Relaxed structures: VC

Shear strain was applied to VC between [110] and [001]. The strain is the decrease of the right angle between them, in hundredths of a radian. Only the atoms relaxed in the strained cells.

VC (Fm-3m), relaxed in rVV10 (our DFT code):
{"group": "Fm-3m", "cell": {"a": 4.181}, "sites": [["C", "4b", 0, 0, 0.5], ["V", "4a", 0, 0, 0]]}

VC (Fm-3m), +1.12% shear strain between [110] and [001], relaxed in PBEsol (Quantum ESPRESSO):
{"group": "C2/m", "cell": {"a": 5.014, "b": 2.91, "c": 2.91, "beta": 124.84}, "sites": [["C", "2d", 0, 0.5, 0.5], ["V", "2a", 0, 0, 0]]}

VC (Fm-3m), +1.12% shear strain between [110] and [001], relaxed in rVV10 (our DFT code):
{"group": "C2/m", "cell": {"a": 5.094, "b": 2.957, "c": 2.957, "beta": 124.84}, "sites": [["C", "2d", 0, 0.5, 0.5], ["V", "2a", 0, 0, 0]]}

VC (Fm-3m), +1.12% shear strain between [110] and [001], relaxed in r2SCAN (our DFT code):
{"group": "C2/m", "cell": {"a": 5.049, "b": 2.931, "c": 2.931, "beta": 124.84}, "sites": [["C", "2d", 0, 0.5, 0.5], ["V", "2a", 0, 0, 0]]}

VC (Fm-3m), +1.12% shear strain between [110] and [001], relaxed in HSE06 (our DFT code):
{"group": "C2/m", "cell": {"a": 5.006, "b": 2.905, "c": 2.905, "beta": 124.84}, "sites": [["C", "2d", 0, 0.5, 0.5], ["V", "2a", 0, 0, 0]]}

VC (Fm-3m), +2.25% shear strain between [110] and [001], relaxed in PBEsol (Quantum ESPRESSO):
{"group": "C2/m", "cell": {"a": 4.987, "b": 2.91, "c": 2.911, "beta": 124.4}, "sites": [["C", "2d", 0, 0.5, 0.5], ["V", "2a", 0, 0, 0]]}

VC (Fm-3m), +2.25% shear strain between [110] and [001], relaxed in rVV10 (our DFT code):
{"group": "C2/m", "cell": {"a": 5.067, "b": 2.957, "c": 2.957, "beta": 124.4}, "sites": [["C", "2d", 0, 0.5, 0.5], ["V", "2a", 0, 0, 0]]}

VC (Fm-3m), +2.25% shear strain between [110] and [001], relaxed in r2SCAN (our DFT code):
{"group": "C2/m", "cell": {"a": 5.022, "b": 2.931, "c": 2.931, "beta": 124.4}, "sites": [["C", "2d", 0, 0.5, 0.5], ["V", "2a", 0, 0, 0]]}

VC (Fm-3m), +2.25% shear strain between [110] and [001], relaxed in HSE06 (our DFT code):
{"group": "C2/m", "cell": {"a": 4.979, "b": 2.905, "c": 2.906, "beta": 124.4}, "sites": [["C", "2d", 0, 0.5, 0.5], ["V", "2a", 0, 0, 0]]}

VC (Fm-3m), +3.38% shear strain between [110] and [001], relaxed in PBEsol (Quantum ESPRESSO):
{"group": "C2/m", "cell": {"a": 4.961, "b": 2.91, "c": 2.911, "beta": 123.97}, "sites": [["C", "2d", 0, 0.5, 0.5], ["V", "2a", 0, 0, 0]]}

VC (Fm-3m), +3.38% shear strain between [110] and [001], relaxed in rVV10 (our DFT code):
{"group": "C2/m", "cell": {"a": 5.04, "b": 2.957, "c": 2.957, "beta": 123.97}, "sites": [["C", "2d", 0, 0.5, 0.5], ["V", "2a", 0, 0, 0]]}

VC (Fm-3m), +3.38% shear strain between [110] and [001], relaxed in r2SCAN (our DFT code):
{"group": "C2/m", "cell": {"a": 4.995, "b": 2.931, "c": 2.931, "beta": 123.97}, "sites": [["C", "2d", 0, 0.5, 0.5], ["V", "2a", 0, 0, 0]]}

VC (Fm-3m), +3.38% shear strain between [110] and [001], relaxed in HSE06 (our DFT code):
{"group": "C2/m", "cell": {"a": 4.952, "b": 2.905, "c": 2.906, "beta": 123.97}, "sites": [["C", "2d", 0, 0.5, 0.5], ["V", "2a", 0, 0, 0]]}
